Relaxed structures: Pt5In

One point defect at a time was put into Pt5In: In vacancy; Pt vacancy (site 3 of 3). The perfect cell has 36 atoms. Its lattice was held, and the atoms relaxed.

Pt5In (C2/m), relaxed in r2SCAN:
{"group": "C2/m", "cell": {"a": 4.886, "b": 8.537, "c": 4.854, "beta": 109.37}, "sites": [["In", "2d", 0, 0.5, 0.5], ["Pt", "2a", 0, 0, 0], ["Pt", "4g", 0, 0.3303, 0], ["Pt", "4h", 0, 0.165, 0.5]]}

Pt5In (C2/m), relaxed in PBEsol:
{"group": "C2/m", "cell": {"a": 4.858, "b": 8.482, "c": 4.831, "beta": 109.35}, "sites": [["In", "2d", 0, 0.5, 0.5], ["Pt", "2a", 0, 0, 0], ["Pt", "4g", 0, 0.33, 0], ["Pt", "4h", 0, 0.1651, 0.5]]}

A neutral In vacancy in Pt5In (C2/m), 36-atom cell, relaxed in r2SCAN:
{"group": "C2/m", "cell": {"a": 14.652, "b": 8.537, "c": 9.707, "beta": 109.32}, "sites": [["In", "2a", 0, 0, 0], ["In", "4i", 0.1673, 0.5, 0.1667], ["In", "4i", 0.1681, 0.5, 0.6649], ["Pt", "4g", 0, 0.3336, 0], ["Pt", "4h", 0, 0.3309, 0.5], ["Pt", "4i", 0.0002, 0.5, 0.2515], ["Pt", "4i", 0.1609, 0, 0.419], ["Pt", "4i", 0.1666, 0, 0.9158], ["Pt", "8j", 0.0002, 0.1649, 0.7438], ["Pt", "8j", 0.1616, 0.1606, 0.6617], ["Pt", "8j", 0.1659, 0.3288, 0.9144], ["Pt", "8j", 0.1666, 0.1649, 0.1685], ["Pt", "8j", 0.1673, 0.3298, 0.4169]]}

A neutral In vacancy in Pt5In (C2/m), 36-atom cell, relaxed in PBEsol:
{"group": "C2/m", "cell": {"a": 14.576, "b": 8.482, "c": 9.662, "beta": 109.37}, "sites": [["In", "2d", 0, 0.5, 0.5], ["In", "4i", 0.1674, 0, 0.6667], ["In", "4i", 0.1679, 0, 0.1649], ["Pt", "4g", 0, 0.1696, 0], ["Pt", "4h", 0, 0.1666, 0.5], ["Pt", "4i", 0.0002, 0, 0.7515], ["Pt", "4i", 0.1611, 0.5, 0.9189], ["Pt", "4i", 0.1665, 0.5, 0.4159], ["Pt", "8j", 0.0001, 0.3347, 0.2439], ["Pt", "8j", 0.1615, 0.3393, 0.1617], ["Pt", "8j", 0.1659, 0.1714, 0.4145], ["Pt", "8j", 0.1668, 0.3348, 0.6686], ["Pt", "8j", 0.1674, 0.1705, 0.9169]]}

A neutral Pt vacancy (site 3 of 3) in Pt5In (C2/m), 36-atom cell, relaxed in r2SCAN:
35
Lattice="5.7214 4.2683 4.5754 -5.7214 4.2683 -4.5754 -3.2137 0 9.16" pbc="T T T"
In -4.082 4.184 -2.287
Pt -2.445 1.46 0.004
Pt -0.004 2.828 0.007
Pt -2.433 4.26 0.007
Pt -2.439 7.096 -0.005
Pt -0.01 8.528 -0.006
Pt -0.767 1.405 2.302
Pt -3.22 2.868 2.296
Pt 1.639 2.921 2.288
In -5.689 4.242 2.293
In -0.698 4.336 2.29
Pt -3.221 5.679 2.293
Pt -0.747 7.101 2.286
Pt -1.598 0.005 4.576
Pt 0.858 1.44 4.57
Pt -4.068 1.458 4.583
Pt -1.593 2.834 4.567
Pt -4.059 4.273 4.585
Pt 0.864 4.277 4.576
Pt -1.588 5.727 4.579
Pt -4.064 7.102 4.595
Pt 0.859 7.061 4.561
Pt -2.435 1.41 6.869
Pt -4.909 2.833 6.876
Pt 0.032 2.817 6.868
In -2.42 4.263 6.862
In 2.485 4.263 6.874
Pt -4.89 5.673 6.86
Pt 0.032 5.657 6.868
Pt -2.437 7.136 6.866
Pt -0.793 1.44 9.167
Pt -0.799 4.277 9.161
Pt -3.212 5.728 9.157
Pt -0.794 7.061 9.176
In 0.763 4.336 11.447

A neutral Pt vacancy (site 3 of 3) in Pt5In (C2/m), 36-atom cell, relaxed in PBEsol:
35
Lattice="5.6894 4.2411 4.5549 -5.6894 4.2411 -4.5549 -3.1954 0 9.1185" pbc="T T T"
In -4.059 4.151 -2.277
Pt -2.432 1.453 0.005
Pt -0.003 2.807 0.006
Pt -2.418 4.235 0.009
Pt -2.426 7.048 -0.004
Pt -0.763 1.4 2.29
Pt -3.199 2.849 2.286
Pt 1.63 2.886 2.278
In -5.657 4.214 2.283
In -0.688 4.311 2.28
Pt -3.204 5.642 2.284
Pt -0.751 7.061 2.275
Pt -1.584 2.813 4.546
Pt 5.678 4.235 4.547
Pt 0.852 7.014 4.542
Pt -1.59 0.005 4.556
Pt 0.851 1.431 4.551
Pt -4.044 1.451 4.561
Pt -4.035 4.246 4.564
Pt 0.857 4.246 4.557
Pt -1.581 5.692 4.559
Pt -4.041 7.054 4.574
Pt -2.421 1.401 6.836
Pt -4.873 2.82 6.845
Pt 0.032 2.8 6.837
In -2.405 4.238 6.832
In 2.47 4.238 6.843
Pt -4.861 5.641 6.83
Pt 0.032 5.624 6.837
Pt -2.426 7.09 6.834
Pt -0.786 1.431 9.124
Pt -0.792 4.246 9.118
Pt -3.193 5.695 9.115
Pt -0.787 7.014 9.133
In 0.753 4.311 11.395
